Relaxed structures from a DFT study of interstitial F in HfSiO4 (I41/amd)

They can include metastable forms and reference structures, such as a clean host or a free molecule. Learned potentials proposed many of the starting structures, and made any amorphous part.

A periodic cell (FHf42O168Si42, charge -1), relaxed in r2SCAN:
253
Lattice="-13.1625 0 5.9708 -6.5812 -13.1625 0 3.2906 3.2906 14.927" pbc="T T T"
O -4.507 -8.245 0.326
Si -3.293 -4.948 0.75
O -6.567 -10.336 1.143
O -7.041 -12.777 1.158
O -9.886 -12.741 1.81
O -3.293 -6.171 1.822
O -3.305 -3.734 1.832
Si -6.512 -11.597 2.216
Si -6.583 -4.948 2.236
Hf -3.289 -1.65 2.237
O -7.797 -8.234 2.65
O -5.367 -8.244 2.658
O -1.233 -1.71 2.675
O -5.365 -1.645 2.65
O -11.93 -11.517 3.316
O -7.778 -11.508 3.323
O -7.8 -4.937 3.315
O -5.368 -4.945 3.317
O -5.427 -11.427 3.485
Hf -9.839 -11.52 3.725
Si -6.586 -8.227 3.737
Hf -9.873 -4.936 3.731
Hf -3.294 -4.944 3.726
Si -6.578 -1.646 3.733
O -9.87 -9.44 4.144
O -9.872 -7.009 4.146
O -3.294 -7.015 4.142
O -9.894 -2.869 4.144
O -3.305 -2.871 4.149
O -3.285 -0.435 4.139
O -13.166 -9.437 4.814
O -6.613 -9.41 4.85
O -13.165 -7.004 4.812
O -6.583 -6.997 4.804
O -6.567 -2.866 4.805
O -6.585 -0.432 4.815
O -0.02 -0.439 4.824
Hf -13.196 -11.517 5.232
Hf -6.591 -11.5 5.224
Si -9.876 -8.226 5.225
Hf -13.163 -4.926 5.232
Hf -6.58 -4.933 5.223
Si -9.867 -1.649 5.221
Si -3.292 -1.649 5.22
O -17.605 -11.42 5.467
O -15.256 -11.511 5.635
O -11.103 -11.516 5.64
O -8.67 -11.513 5.638
O -11.088 -4.935 5.639
O -8.656 -4.933 5.637
O -4.506 -4.942 5.635
O -2.073 -4.934 5.636
O -15.24 -8.234 6.307
O -11.094 -8.224 6.304
O -8.666 -8.214 6.312
O -4.507 -8.225 6.306
O -8.637 -1.706 6.281
O -2.076 -1.653 6.302
O -11.075 -1.591 6.315
O -4.506 -1.642 6.303
Si -16.524 -11.595 6.739
Si -9.888 -11.514 6.713
Hf -13.168 -8.23 6.717
Hf -6.588 -8.225 6.717
Si -9.871 -4.926 6.719
Si -3.29 -4.934 6.714
Hf -13.192 -1.608 6.726
Hf -6.581 -1.643 6.718
O -13.169 -10.299 7.135
O -6.587 -10.293 7.148
O -13.166 -6.15 7.131
O -6.585 -6.152 7.13
O -13.16 -3.713 7.129
O -6.566 -3.722 7.124
O -6.568 0.425 7.146
O -0.003 0.424 7.145
F -18.102 -12.227 7.457
O -16.471 -10.336 7.812
O -9.874 -10.297 7.797
O -3.289 -6.15 7.792
O -9.874 -6.145 7.797
O -9.875 -3.71 7.797
O -3.291 -3.718 7.794
O -9.419 0.388 7.802
O -3.287 0.432 7.797
Si -13.165 -11.514 8.218
Hf -16.457 -8.265 8.205
Hf -9.875 -8.222 8.21
Hf -3.294 -8.227 8.207
Si -13.165 -4.929 8.207
Si -6.58 -4.933 8.207
Hf -9.841 -1.607 8.202
Hf -3.287 -1.64 8.206
Si 0.002 1.646 8.214
O -14.382 -8.231 8.626
O -11.949 -8.221 8.623
O -7.804 -8.221 8.627
O -5.369 -8.223 8.622
O -7.777 -1.7 8.627
O -11.958 -1.588 8.612
O -5.35 -1.646 8.627
O -1.214 -1.648 8.623
O -14.341 -11.459 9.343
O -11.932 -11.516 9.285
O -14.381 -4.936 9.288
O -11.948 -4.933 9.288
O -7.797 -4.929 9.287
O -5.365 -4.935 9.288
O -1.214 1.647 9.296
O 1.22 1.645 9.294
Hf -16.44 -11.514 9.712
Hf -9.869 -11.513 9.701
Si -13.164 -8.223 9.704
Si -6.584 -8.226 9.702
Hf -9.874 -4.923 9.697
Hf -3.29 -4.935 9.698
Si -6.567 -1.654 9.705
Si -13.166 -1.647 9.705
Si 0.002 -1.645 9.702
O -16.444 -9.446 10.124
O -9.874 -9.437 10.116
O -9.875 -7.002 10.116
O -3.305 -7.007 10.102
O -9.88 -2.851 10.114
O -3.288 -2.86 10.114
O -9.889 -0.42 10.118
O -3.285 -0.426 10.117
O -13.148 -9.43 10.794
O -6.583 -9.442 10.783
O -13.166 -7.003 10.779
O -6.584 -7.008 10.78
O -13.138 -2.866 10.782
O -6.566 -2.862 10.792
O -6.58 -0.43 10.777
O 0.002 -0.427 10.779
Hf -13.156 -11.509 11.192
Si -16.454 -8.225 11.197
Si -9.875 -8.22 11.194
Si -3.299 -8.224 11.183
Hf -13.163 -4.932 11.194
Hf -6.582 -4.935 11.195
Si -9.878 -1.639 11.196
Si -3.288 -1.644 11.194
Hf 0.002 1.646 11.196
O -17.665 -11.522 11.646
O -15.231 -11.519 11.616
O -11.088 -4.932 11.608
O -8.658 -4.925 11.605
O -4.508 -4.933 11.605
O -2.075 -4.934 11.604
O -4.502 1.645 11.607
O -2.071 1.649 11.611
O 2.077 1.651 11.617
O -15.237 -8.223 12.275
O -11.09 -8.219 12.275
O -8.66 -8.223 12.275
O -4.512 -8.223 12.268
O -11.086 -1.641 12.283
O -8.655 -1.64 12.27
O -4.505 -1.645 12.274
O -2.074 -1.647 12.275
Hf -13.163 -8.224 12.689
Hf -6.587 -8.22 12.692
Si -9.872 -4.932 12.687
Si -3.291 -4.934 12.684
Hf -13.163 -1.636 12.685
Hf -6.58 -1.643 12.688
Hf 0 -1.646 12.688
Si -9.864 1.643 12.7
Si -3.289 1.644 12.689
O -13.159 -10.3 13.104
O -6.58 -10.303 13.107
O -13.162 -6.149 13.1
O -6.598 -6.14 13.088
O -13.163 -3.716 13.1
O -6.58 -3.714 13.106
O -6.579 0.428 13.101
O -0.014 0.426 13.092
O -16.438 -10.301 13.777
O -9.876 -10.302 13.768
O -3.302 -6.153 13.759
O -9.872 -6.149 13.766
O -9.869 -3.716 13.768
O -3.288 -3.723 13.768
O -9.854 0.428 13.783
O -3.291 0.425 13.766
Hf -9.874 -8.227 14.182
Hf -3.303 -8.222 14.171
Si -13.162 -4.932 14.179
Si -6.582 -4.935 14.181
Hf -3.289 -1.654 14.184
Hf -9.871 -1.642 14.185
Si -6.579 1.644 14.182
Si -0.012 1.634 14.179
O -5.403 -8.169 14.54
O -14.381 -8.225 14.591
O -11.948 -8.225 14.588
O -7.812 -8.229 14.598
O -11.942 -1.647 14.597
O -7.797 -1.646 14.594
O -5.364 -1.648 14.595
O -1.217 -1.649 14.594
O -14.379 -4.931 15.256
O -11.944 -4.929 15.256
O -7.797 -4.936 15.262
O -5.364 -4.942 15.258
O -7.794 1.643 15.262
O -5.362 1.639 15.26
O -1.229 1.639 15.256
O 1.198 1.587 15.257
Si -13.163 -8.227 15.67
Si -6.578 -8.228 15.665
Hf -3.288 -4.975 15.678
Hf -9.87 -4.937 15.675
Si -6.58 -1.647 15.675
Hf -9.868 1.649 15.677
Hf -3.292 1.643 15.676
O -16.471 -9.441 16.076
O -9.874 -9.443 16.087
O -9.869 -7.01 16.086
O -9.868 -2.86 16.088
O -3.29 -2.878 16.087
O -9.872 -0.427 16.093
O -3.29 -0.439 16.085
O -13.156 -9.449 16.739
O -13.157 -7.002 16.736
O -6.575 -7.013 16.749
O -13.161 -2.859 16.755
O -6.581 -2.866 16.752
O -6.582 -0.43 16.753
Si -9.855 -8.227 17.17
Hf -13.158 -4.936 17.165
Hf -6.578 -4.945 17.167
Si -9.872 -1.645 17.17
Hf -6.579 1.651 17.169
O -11.08 -4.923 17.572
O -8.652 -4.935 17.582
O -8.654 1.649 17.574
O -4.504 1.635 17.579
O -15.24 -8.228 18.207
O -11.073 -8.223 18.246
O -11.088 -1.641 18.249
O -8.656 -1.647 18.248
Hf -13.152 -8.211 18.658
Si -9.87 -4.931 18.66
Si -9.863 1.651 18.661
O -13.13 -6.119 19.032
O -13.164 -3.707 19.081
O -6.561 2.85 19.059
O -9.863 0.437 19.741
O -9.851 2.872 19.738
Si -13.159 -4.938 20.146
O -11.948 -1.643 20.568

A periodic cell (FHf42O168Si42, charge +1), relaxed in r2SCAN:
253
Lattice="-13.1625 0 5.9708 -6.5812 -13.1625 0 3.2906 3.2906 14.927" pbc="T T T"
O -4.518 -8.229 0.327
Si -3.294 -4.942 0.749
O -6.574 -10.368 1.106
F -6.511 -12.815 1.62
O -9.811 -12.729 1.812
O -3.298 -6.164 1.821
O -3.309 -3.737 1.845
Si -6.585 -4.923 2.243
Hf -3.311 -1.656 2.253
Si -6.57 -11.361 2.358
O -7.792 -8.247 2.649
O -5.374 -8.248 2.649
O -1.211 -1.699 2.688
O -5.368 -1.639 2.656
O -11.948 -11.528 3.319
O -7.802 -4.929 3.32
O -5.372 -4.932 3.322
O -7.809 -11.422 3.361
O -5.346 -11.391 3.381
Hf -9.891 -11.506 3.741
Si -6.583 -8.221 3.742
Hf -9.871 -4.932 3.728
Hf -3.301 -4.937 3.733
Si -6.587 -1.646 3.733
O -9.872 -7.007 4.143
O -3.3 -7.01 4.14
O -3.283 -0.423 4.142
O -9.878 -9.438 4.152
O -9.898 -2.861 4.154
O -3.299 -2.857 4.151
O -13.169 -9.457 4.807
O -6.587 -9.425 4.839
O -13.165 -7.026 4.801
O -6.584 -6.999 4.808
O -6.593 -2.86 4.813
O -6.596 -0.43 4.81
O 0.009 -0.409 4.804
Hf -13.175 -11.527 5.228
Si -9.874 -8.22 5.228
Hf -13.169 -4.986 5.207
Hf -6.589 -4.932 5.226
Si -9.911 -1.633 5.223
Si -3.294 -1.638 5.228
Hf -6.581 -11.499 5.282
O -17.72 -11.544 5.638
O -15.268 -11.528 5.63
O -11.098 -11.517 5.64
O -8.663 -11.516 5.65
O -11.103 -4.943 5.635
O -8.667 -4.934 5.634
O -4.514 -4.926 5.633
O -2.077 -4.928 5.631
O -15.243 -8.234 6.304
O -11.092 -8.228 6.304
O -8.658 -8.218 6.31
O -4.506 -8.226 6.301
O -11.139 -1.62 6.31
O -8.692 -1.633 6.306
O -4.515 -1.635 6.301
O -2.076 -1.634 6.307
Si -16.485 -11.522 6.711
Si -9.882 -11.513 6.722
Hf -13.164 -8.257 6.714
Hf -6.583 -8.218 6.726
Si -9.883 -4.937 6.713
Si -3.295 -4.925 6.708
Hf -6.594 -1.65 6.711
Hf -13.186 -1.822 6.836
O -13.17 -10.316 7.125
O -6.581 -10.302 7.143
O -13.166 -6.202 7.127
O -6.583 -6.151 7.128
O -13.17 -3.809 7.124
O -6.594 -3.718 7.126
O -6.593 0.42 7.125
O 0.003 0.432 7.142
O -16.468 -10.301 7.785
O -9.875 -10.296 7.8
O -9.878 -6.15 7.796
O -3.292 -6.144 7.777
O -9.89 -3.717 7.79
O -3.293 -3.712 7.792
O -9.921 0.433 7.804
O -3.297 0.434 7.801
Si -13.162 -11.529 8.207
Hf -16.449 -8.23 8.208
Hf -9.871 -8.224 8.213
Hf -3.286 -8.217 8.188
Si -13.167 -5.014 8.227
Si -6.587 -4.934 8.207
Hf -9.867 -1.648 8.213
Hf -3.297 -1.635 8.209
Si 0.004 1.646 8.226
O -14.379 -8.241 8.621
O -11.945 -8.24 8.622
O -7.792 -8.231 8.628
O -5.359 -8.243 8.622
O -7.803 -1.646 8.617
O -5.372 -1.647 8.615
O -1.217 -1.642 8.625
O -11.951 -1.728 8.652
O -14.379 -11.523 9.283
O -11.945 -11.521 9.284
O -14.385 -4.963 9.292
O -11.95 -4.961 9.294
O -7.803 -4.936 9.286
O -5.369 -4.929 9.282
O -1.211 1.647 9.302
O 1.226 1.649 9.295
Hf -16.431 -11.51 9.712
Hf -9.867 -11.51 9.701
Si -13.162 -8.237 9.7
Si -6.573 -8.233 9.707
Hf -9.872 -4.937 9.702
Hf -3.295 -4.918 9.681
Si -13.158 -1.66 9.745
Si -6.584 -1.647 9.697
Si 0 -1.645 9.704
O -16.441 -9.441 10.114
O -9.863 -9.44 10.116
O -9.866 -7.008 10.114
O -3.325 -6.997 10.061
O -9.865 -2.863 10.116
O -3.292 -2.847 10.108
O -9.886 -0.429 10.112
O -3.288 -0.417 10.111
O -13.16 -9.45 10.778
O -6.565 -9.445 10.797
O -13.163 -7.019 10.78
O -6.572 -7.013 10.783
O -13.167 -2.868 10.819
O -6.586 -2.861 10.778
O -6.584 -0.429 10.772
O 0.005 -0.428 10.784
Si -3.271 -8.196 11.144
Si -16.452 -8.224 11.192
Si -9.864 -8.224 11.194
Hf -13.165 -4.948 11.208
Hf -6.586 -4.933 11.19
Si -9.874 -1.645 11.195
Si -3.291 -1.632 11.19
Hf -6.564 1.642 11.187
Hf 0.009 1.643 11.207
O -17.662 -11.521 11.622
O -15.224 -11.517 11.602
O -11.089 -4.937 11.607
O -8.656 -4.938 11.605
O -4.509 -4.904 11.594
O -2.075 -4.907 11.598
O -4.491 1.652 11.6
O -2.056 1.658 11.616
O -4.479 -8.209 12.248
O -15.235 -8.224 12.27
O -11.08 -8.222 12.272
O -8.646 -8.226 12.275
O -11.091 -1.646 12.275
O -8.656 -1.641 12.272
O -4.506 -1.632 12.268
O -2.073 -1.63 12.269
Hf -13.155 -8.229 12.68
Hf -6.586 -8.221 12.694
Si -9.871 -4.939 12.684
Si -3.294 -4.861 12.665
Hf -13.165 -1.652 12.707
Hf -6.579 -1.646 12.68
Hf -0.007 -1.647 12.688
Si -9.856 1.646 12.683
Si -3.279 1.659 12.684
O -13.138 -10.299 13.082
O -6.529 -10.301 13.136
O -13.159 -6.154 13.097
O -6.578 -6.144 13.089
O -13.167 -3.724 13.11
O -6.579 -3.716 13.099
O -6.558 0.429 13.083
O 0.012 0.429 13.107
O -16.443 -10.3 13.761
O -9.865 -10.291 13.765
O -9.869 -6.155 13.765
O -3.314 -6.065 13.764
O -9.87 -3.724 13.764
O -3.288 -3.671 13.765
O -9.857 0.427 13.76
O -3.284 0.443 13.764
Hf -3.279 -8.077 14.025
Hf -9.867 -8.225 14.18
Si -13.162 -4.942 14.183
Si -6.578 -4.933 14.177
Hf -9.871 -1.658 14.173
Hf -3.291 -1.615 14.177
Si -6.557 1.647 14.157
Si 0.015 1.631 14.203
O 2.85 3.028 14.359
O -14.374 -8.216 14.583
O -11.939 -8.238 14.585
O -7.785 -8.232 14.595
O -5.351 -8.122 14.586
O -11.95 -1.652 14.589
O -7.795 -1.643 14.59
O -5.361 -1.646 14.587
O -1.215 -1.638 14.591
O -5.351 1.648 15.25
O -7.778 1.652 15.218
O -14.38 -4.944 15.26
O -11.944 -4.936 15.258
O -7.794 -4.94 15.258
O -5.361 -4.929 15.26
O 1.184 1.535 15.343
O -1.221 1.655 15.262
Hf -9.851 1.626 15.622
Si -13.156 -8.224 15.661
Si -6.562 -8.206 15.67
Hf -9.871 -4.945 15.666
Hf -3.295 -4.892 15.677
Si -6.576 -1.651 15.666
Hf -3.282 1.653 15.667
O -16.401 -9.455 16.097
O -9.871 -9.445 16.086
O -9.868 -7.014 16.084
O -9.871 -2.88 16.083
O -3.293 -2.854 16.094
O -9.903 -0.456 16.054
O -3.289 -0.422 16.085
O -13.183 -9.44 16.747
O -13.123 -7.005 16.736
O -6.552 -0.437 16.747
O -6.594 -7.005 16.766
O -13.159 -2.86 16.755
O -6.584 -2.865 16.75
Si -9.879 -1.659 17.15
Hf -6.549 1.633 17.136
Si -9.87 -8.229 17.163
Hf -13.16 -4.937 17.161
Hf -6.589 -4.933 17.168
O -8.614 1.429 17.454
O -11.09 -4.944 17.575
O -8.656 -4.947 17.577
O -11.067 1.609 17.572
O -4.503 1.64 17.573
O -11.087 -8.23 18.243
O -15.21 -8.011 18.174
O -11.085 -1.644 18.247
O -8.665 -1.636 18.238
Si -9.792 1.5 18.54
Hf -13.148 -8.221 18.637
Si -9.875 -4.954 18.65
O -6.591 2.86 19.047
O -13.164 -6.154 19.072
O -13.163 -3.718 19.072
O -9.339 2.949 19.232
O -9.875 0.466 19.772
Si -13.166 -4.936 20.15
O -11.944 -1.65 20.57

A periodic cell (FHf16O64Si16, charge -1), relaxed in r2SCAN:
97
Lattice="6.5812 -6.5812 5.9708 6.5812 6.5812 5.9708 -6.5812 -6.5812 5.9708" pbc="T T T"
F 1.182 0.147 2.163
O 1.229 -2.064 2.692
O -1.192 -1.606 2.662
Si 0.037 -1.716 3.735
Hf 3.275 1.676 3.739
O 3.317 -2.838 4.128
O 3.236 -0.415 4.142
O 0.111 -0.457 4.778
O -0.074 -2.881 4.861
Hf -0.009 -4.943 5.229
Si 3.298 -1.637 5.22
O 4.423 -4.785 5.539
O -2.078 -4.906 5.612
O 4.505 1.632 5.632
O -4.514 -5.013 5.673
O 2.039 -4.925 5.652
O 2.083 1.649 5.662
O 2.092 -1.681 6.31
O 4.52 -1.631 6.296
Si -3.265 -4.942 6.723
Si 3.289 -4.922 6.697
Hf 6.598 -1.688 6.729
Hf 0.011 -1.648 6.712
Si 3.305 1.643 6.727
Hf 6.575 5.011 6.74
O 6.019 -6.064 6.924
O -0.013 -6.152 7.143
O 6.68 -3.772 7.131
O 6.597 0.41 7.135
O 6.522 2.849 7.094
O -0.001 -3.718 7.15
O 3.281 -6.157 7.762
O -3.059 -6.127 7.813
O -3.292 -3.704 7.783
O 3.329 -3.726 7.806
O 3.302 0.42 7.799
O 3.3 2.861 7.807
Hf -3.318 -8.211 8.219
Hf 3.299 -8.224 8.203
Si 6.665 -5.081 8.176
Si 0.009 -4.935 8.227
Hf 3.304 -1.652 8.21
Si 6.572 1.65 8.194
O -1.222 -8.242 8.633
O 1.221 -8.227 8.625
O 1.235 -1.665 8.617
O 5.378 -1.675 8.616
O -1.203 -1.641 8.622
O 7.813 -1.638 8.646
O 5.422 -5.037 9.288
O -1.192 -4.892 9.324
O 1.246 -4.944 9.285
O 5.355 1.641 9.278
O 7.787 1.647 9.284
O 7.779 -4.597 9.39
Si 0.002 -8.224 9.706
Hf 3.338 -4.945 9.686
Si 0.019 -1.653 9.699
Si 6.583 -1.652 9.712
Hf 3.283 1.639 9.713
Hf 9.857 1.676 9.682
O 3.288 -9.443 10.122
O 3.29 -7.013 10.104
O 3.297 -2.87 10.127
O 9.91 -2.84 10.111
O 3.309 -0.441 10.111
O 9.886 -0.406 10.131
O 0.009 -9.438 10.79
O 0.008 -7.008 10.782
O 0.02 -2.846 10.799
O 6.511 -2.825 10.833
O 0.04 -0.425 10.755
O 6.572 -0.419 10.776
Hf -0.064 -11.517 11.197
Si 3.296 -8.221 11.196
Hf 0.009 -4.928 11.203
Hf 6.608 -4.917 11.161
Si 3.29 -1.647 11.203
Si 9.878 -1.634 11.199
O 4.525 -4.951 11.593
O 2.09 -4.933 11.606
O 2.083 -8.218 12.278
O 4.515 -8.197 12.273
O 11.085 -1.69 12.283
O 2.072 -1.611 12.287
O 4.498 -1.645 12.288
O 8.649 -1.646 12.267
Si 3.311 -4.934 12.677
Hf 6.567 -1.646 12.698
O 6.6 -6.166 13.092
O 6.59 -3.719 13.105
O 3.293 -6.15 13.761
O 3.333 -3.714 13.751
Hf 3.301 -8.218 14.187
Si 6.594 -4.947 14.171
O 5.365 -4.95 15.237
O 7.811 -4.938 15.25

A periodic cell (FHf16O64Si16, charge +1), relaxed in r2SCAN:
97
Lattice="6.5812 -6.5812 5.9708 6.5812 6.5812 5.9708 -6.5812 -6.5812 5.9708" pbc="T T T"
O -1.193 -1.646 2.599
F 1.191 -1.708 2.728
Hf 3.272 1.671 3.734
Si -0.132 -1.664 3.79
O 4.023 -0.537 3.944
O 3.22 -2.847 4.096
O 2.597 -0.332 4.422
O -0.046 -2.897 4.795
O 0.004 -0.436 4.803
Hf -0.029 -4.976 5.221
Si 3.231 -1.703 5.255
O -2.104 -4.991 5.642
O -4.539 -4.95 5.625
O 2.049 -4.948 5.629
O 4.482 -4.944 5.621
O 4.465 1.613 5.62
O 2.026 1.788 5.664
O 4.46 -1.657 6.312
O 2.037 -1.818 6.363
Hf 6.513 4.922 6.616
Si -3.331 -4.974 6.714
Si 3.269 -4.955 6.709
Hf -0.022 -1.672 6.748
Hf 6.547 -1.659 6.704
Si 3.254 1.649 6.716
O -0.029 -6.185 7.133
O 6.597 -6.198 7.142
O -0.025 -3.745 7.108
O 6.539 -3.742 7.108
O 6.544 0.425 7.103
O 6.57 2.876 7.133
O -3.373 -6.194 7.802
O 3.278 -6.185 7.773
O 3.29 -3.754 7.81
O -3.315 -3.747 7.785
O 3.224 0.408 7.772
O 3.317 2.853 7.806
Hf -3.127 -8.275 8.142
Hf 3.278 -8.245 8.196
Si 6.561 -4.951 8.199
Si -0.018 -4.95 8.198
Hf 3.256 -1.675 8.214
Si 6.552 1.634 8.195
O -1.13 -8.337 8.543
O 1.252 -8.253 8.612
O -1.254 -1.661 8.606
O 1.18 -1.66 8.629
O 7.766 -1.661 8.595
O 5.331 -1.649 8.61
O 1.201 -4.96 9.276
O 5.345 -4.968 9.279
O -1.228 -4.884 9.278
O 7.771 -4.898 9.283
O 5.339 1.612 9.282
O 7.773 1.637 9.272
Si 0.042 -8.258 9.687
Hf 3.273 -4.958 9.689
Si -0.043 -1.66 9.683
Si 6.552 -1.653 9.678
Hf 3.266 1.623 9.695
Hf 9.843 1.627 9.691
O 3.299 -9.465 10.109
O 3.298 -7.035 10.098
O 3.246 -2.884 10.121
O 9.856 -2.867 10.079
O 3.237 -0.448 10.118
O 9.835 -0.438 10.093
O 0.005 -7.028 10.747
O -0.021 -9.458 10.774
O -0.034 -2.871 10.77
O 6.545 -2.864 10.763
O -0.046 -0.443 10.765
O 6.576 -0.445 10.767
Hf -0.023 -11.521 11.179
Si 3.272 -8.247 11.185
Hf -0.023 -4.96 11.172
Hf 6.56 -4.917 11.186
Si 3.237 -1.665 11.193
Si 9.842 -1.655 11.162
O 2.044 -4.96 11.595
O 4.486 -4.952 11.595
O 4.493 -1.662 12.247
O 11.063 -1.662 12.235
O 2.047 -8.244 12.255
O 4.491 -8.242 12.261
O 2.046 -1.669 12.317
O 8.646 -1.67 12.257
Hf 6.609 -1.671 12.645
Si 3.265 -4.963 12.668
O 6.574 -6.172 13.089
O 6.546 -3.734 13.08
O 3.272 -3.738 13.746
O 3.264 -6.171 13.754
Hf 3.255 -8.243 14.15
Si 6.556 -4.949 14.164
O 5.336 -4.946 15.244
O 7.77 -4.933 15.25

A periodic cell (FHf16O64Si16, charge +1), relaxed in r2SCAN:
97
Lattice="6.5812 -6.5812 5.9708 6.5812 6.5812 5.9708 -6.5812 -6.5812 5.9708" pbc="T T T"
O -1.181 -1.558 2.636
O 1.23 -1.617 2.646
Si 0.019 -1.596 3.74
Hf 3.342 1.679 3.754
O 3.324 -2.836 4.148
O 3.31 -0.4 4.155
O 0.004 -2.821 4.809
O 0.039 -0.38 4.817
Hf 0.029 -4.893 5.236
Si 3.314 -1.623 5.231
O -2.058 -4.914 5.641
O 2.116 -4.906 5.649
O 2.107 1.679 5.644
O 4.568 -4.965 5.654
O -4.505 -4.91 5.667
O 4.538 1.648 5.673
O 2.096 -1.634 6.307
O 4.536 -1.63 6.305
O 4.432 4.235 6.529
Si -3.267 -4.905 6.731
Si 3.332 -4.939 6.73
Hf 0.031 -1.608 6.733
Hf 6.6 -1.601 6.724
Si 3.304 1.638 6.742
Hf 6.647 4.831 6.729
O 0.025 -6.108 7.135
O 0.009 -3.677 7.137
O 6.6 -3.734 7.086
O 6.609 0.436 7.145
O 6.677 2.845 7.138
F 6.657 -6.125 7.281
O -3.28 -6.123 7.809
O 3.317 -6.146 7.83
O -3.25 -3.69 7.811
O 3.338 -3.714 7.801
O 3.31 0.414 7.808
O 3.236 2.818 7.87
Hf -3.257 -8.198 8.221
Si 0.022 -4.892 8.214
Hf 3.313 -1.644 8.213
Si 6.613 1.639 8.231
Hf 3.272 -8.248 8.291
Si 6.618 -4.776 8.291
O -1.198 -8.17 8.62
O 1.225 -8.189 8.631
O 7.802 -1.658 8.607
O 1.246 -1.638 8.621
O 5.387 -1.64 8.629
O -1.185 -1.538 8.671
O -1.186 -4.902 9.306
O 1.234 -4.893 9.297
O 5.39 -4.895 9.297
O 7.846 -4.868 9.299
O 5.383 1.674 9.287
O 7.817 1.675 9.312
Si 0.007 -8.167 9.7
Hf 3.3 -4.917 9.709
Si 0.056 -1.561 9.726
Si 6.605 -1.613 9.707
Hf 3.317 1.641 9.717
Hf 9.877 1.673 9.693
O 3.318 -9.42 10.144
O 3.312 -6.99 10.143
O 3.311 -2.846 10.125
O 9.926 -2.809 10.109
O 3.306 -0.414 10.129
O 9.749 -0.394 10.052
O 0.013 -9.389 10.769
O 0.023 -6.967 10.79
O 0.005 -2.797 10.805
O 6.622 -2.827 10.79
O 6.605 -0.392 10.781
O 0.21 -0.339 10.797
Hf 0.039 -11.426 11.093
Si 3.32 -8.201 11.227
Hf 0.029 -4.918 11.195
Hf 6.61 -4.9 11.232
Si 3.317 -1.63 11.204
Si 9.879 -1.581 11.17
O 2.097 -4.907 11.604
O 4.536 -4.901 11.612
O 11.305 -0.964 11.936
O 2.091 -8.212 12.285
O 4.539 -8.192 12.3
O 2.102 -1.643 12.297
O 4.534 -1.613 12.28
O 8.712 -1.556 12.301
Si 3.315 -4.899 12.685
Hf 6.61 -1.594 12.679
O 6.626 -6.107 13.105
O 6.603 -3.67 13.099
O 3.31 -6.116 13.757
O 3.31 -3.688 13.77
Hf 3.311 -8.187 14.186
Si 6.608 -4.886 14.17
O 5.391 -4.9 15.251
O 7.816 -4.862 15.259

A periodic cell (FHf16O64Si16, charge +1), relaxed in HSE06:
97
Lattice="6.5812 -6.5812 5.9708 6.5812 6.5812 5.9708 -6.5812 -6.5812 5.9708" pbc="T T T"
O -1.213 -1.682 2.703
O 1.204 -1.715 2.695
Si 0 -1.649 3.777
Hf 3.305 1.663 3.763
O 3.314 -2.844 4.148
O 3.297 -0.418 4.154
O -0.01 -2.856 4.847
O 0.009 -0.41 4.811
Si 3.309 -1.633 5.226
Hf -0.01 -4.939 5.259
O -4.555 -4.958 5.665
O -2.113 -4.944 5.653
O 2.082 -4.932 5.668
O 4.515 -4.84 5.651
O 4.514 1.64 5.666
O 2.087 1.664 5.678
O 2.091 -1.633 6.282
O 4.517 -1.632 6.313
Si -3.323 -4.929 6.733
Si 3.31 -4.918 6.732
Hf 0.014 -1.658 6.699
Hf 6.588 -1.63 6.738
Si 3.301 1.649 6.746
Hf 6.547 4.772 6.849
O -0.011 -6.146 7.149
O 6.59 -3.791 7.098
O -0.04 -3.738 7.125
O 6.584 0.396 7.166
O 6.578 2.782 7.151
F 6.654 -6.216 7.608
O -3.342 -6.129 7.824
O 3.343 -6.142 7.802
O -3.303 -3.71 7.802
O 3.31 -3.723 7.824
O 3.28 0.432 7.818
O 3.323 2.853 7.829
Hf -3.293 -8.217 8.224
Hf 3.263 -8.232 8.238
Si -0.008 -4.93 8.217
Hf 3.316 -1.654 8.207
Si 6.592 -4.78 8.347
Si 6.585 1.587 8.255
O 1.25 -1.864 8.523
O -1.223 -8.192 8.63
O 1.197 -8.202 8.632
O -1.192 -1.671 8.635
O 5.389 -1.684 8.633
O 7.798 -1.665 8.652
O -1.209 -4.911 9.306
O 1.204 -4.913 9.295
O 5.359 -4.839 9.349
O 5.37 1.632 9.315
O 7.794 1.632 9.321
O 7.81 -4.798 9.368
Si 0.076 -1.781 9.603
Si -0.013 -8.162 9.696
Hf 3.276 -4.924 9.73
Si 6.585 -1.643 9.728
Hf 3.299 1.651 9.715
Hf 9.866 1.653 9.734
O 3.282 -7.007 10.133
O 9.898 -2.847 10.142
O 3.28 -0.437 10.112
O 3.284 -9.433 10.153
O 3.257 -2.855 10.158
O 9.909 -0.427 10.17
O 0.517 -0.342 10.306
O -0.029 -9.357 10.794
O 0.002 -6.972 10.787
O -0.008 -2.81 10.831
O 6.566 -2.839 10.816
O 6.566 -0.423 10.791
Hf 0.008 -11.37 11.07
Si 3.289 -8.213 11.219
Hf 0 -4.947 11.203
Si 9.879 -1.651 11.238
Si 3.244 -1.628 11.216
Hf 6.581 -4.912 11.255
O 4.494 -4.96 11.645
O 2.066 -4.939 11.637
O 2.072 -8.22 12.293
O 4.503 -8.199 12.293
O 2.021 -1.609 12.298
O 4.46 -1.621 12.293
O 8.641 -1.638 12.287
O 11.046 -1.737 12.37
Si 3.281 -4.94 12.716
Hf 6.56 -1.63 12.689
O 6.634 -6.152 13.144
O 6.53 -3.71 13.09
O 3.281 -6.145 13.805
O 3.275 -3.719 13.782
Hf 3.3 -8.222 14.211
Si 6.595 -4.906 14.17
O 7.813 -4.719 15.22
O 5.387 -4.924 15.256
O 6.146 -6.847 17.341
